Relaxed structures: AlInN2

One point defect at a time was put into AlInN2: In vacancy; Al interstitial. The perfect cell has 28 atoms. Its lattice was held, and the atoms relaxed.

A neutral In vacancy in AlInN2 (R3m), 28-atom cell, spin-polarized, relaxed in r2SCAN:
{"group": "R3", "cell": {"a": 8.733, "c": 16.419}, "sites": [["Al", "3a", 0, 0, 0.1444], ["Al", "9b", 0.0504, 0.2423, 0.8111], ["Al", "9b", 0.1463, 0.7124, 0.1419], ["In", "9b", 0.0535, 0.2459, 0.3098], ["In", "9b", 0.145, 0.7249, 0.6444], ["N", "3a", 0, 0, 0.2584], ["N", "3a", 0, 0, 0.7886], ["N", "9b", 0.0471, 0.2393, 0.4418], ["N", "9b", 0.0556, 0.2398, 0.9245], ["N", "9b", 0.142, 0.713, 0.777], ["N", "9b", 0.1457, 0.7117, 0.2543]]}

A neutral In vacancy in AlInN2 (R3m), 28-atom cell, spin-polarized, relaxed in PBEsol:
{"group": "R3", "cell": {"a": 8.732, "c": 16.389}, "sites": [["Al", "3a", 0, 0, 0.8561], ["Al", "9b", 0.0461, 0.8129, 0.5249], ["Al", "9b", 0.1428, 0.4263, 0.8561], ["In", "9b", 0.0578, 0.8111, 0.0222], ["In", "9b", 0.1415, 0.4203, 0.3568], ["N", "3a", 0, 0, 0.2114], ["N", "3a", 0, 0, 0.7414], ["N", "9b", 0.0446, 0.8126, 0.4119], ["N", "9b", 0.0464, 0.8088, 0.8898], ["N", "9b", 0.1412, 0.4273, 0.2249], ["N", "9b", 0.1486, 0.4267, 0.7418]]}

A neutral Al interstitial in AlInN2 (R3m), 28-atom cell, relaxed in r2SCAN:
29
Lattice="-3.3009 -3.8115 -5.473 4.9512 -0.9529 -5.473 1.6504 -4.7643 5.473" pbc="T T T"
N 1.613 -6.49 -7.349
N -0.056 -3.812 -7.297
N 3.304 -3.609 -7.287
Al 1.58 -6.614 -5.498
Al 0.023 -3.817 -5.476
Al 3.373 -4.015 -5.369
Al -3.112 -3.753 -5.352
N 3.233 -7.603 -4.941
N 1.673 -4.755 -4.903
N -1.575 -4.735 -4.891
N 3.676 -2.132 -4.894
In 0.24 -1.846 -2.913
In -0.105 -7.715 -2.76
In 3.11 -7.631 -2.819
In 4.847 -4.526 -2.797
In 3.137 -1.865 -2.802
In 1.665 -4.885 -2.689
In -1.636 -4.636 -2.718
N -0.082 -5.763 -1.893
N 1.61 -2.995 -1.811
N 3.399 -5.772 -1.586
Al 4.929 -6.651 -1.158
Al -0.085 -5.769 -0.039
Al 1.625 -2.803 0.003
Al 2.951 -5.517 0.285
N 1.439 -6.742 0.451
N 3.241 -3.633 0.528
N 0.052 -3.92 0.55
N 1.421 -4.737 3.748

A neutral Al interstitial in AlInN2 (R3m), 28-atom cell, relaxed in PBEsol:
29
Lattice="-3.3005 -3.811 -5.463 4.9506 -0.9528 -5.463 1.6502 -4.7637 5.463" pbc="T T T"
N 1.617 -6.487 -7.336
N -0.063 -3.813 -7.283
N 3.306 -3.615 -7.275
Al 1.587 -6.617 -5.482
Al 0.025 -3.824 -5.455
Al 3.368 -4.014 -5.355
Al -3.115 -3.747 -5.332
N 3.234 -7.593 -4.928
N 1.673 -4.761 -4.881
N -1.578 -4.74 -4.879
N 3.646 -2.116 -4.883
In 0.238 -1.846 -2.904
In -0.108 -7.714 -2.755
In 3.111 -7.649 -2.815
In 4.857 -4.519 -2.798
In 3.144 -1.869 -2.787
In 1.654 -4.881 -2.684
In -1.633 -4.636 -2.714
N -0.082 -5.766 -1.892
N 1.613 -2.993 -1.812
N 3.386 -5.765 -1.621
Al 4.923 -6.646 -1.171
Al -0.081 -5.765 -0.034
Al 1.624 -2.804 0.008
Al 2.96 -5.522 0.275
N 1.448 -6.744 0.45
N 0.057 -3.913 0.549
N 3.248 -3.64 0.525
N 1.424 -4.728 3.742
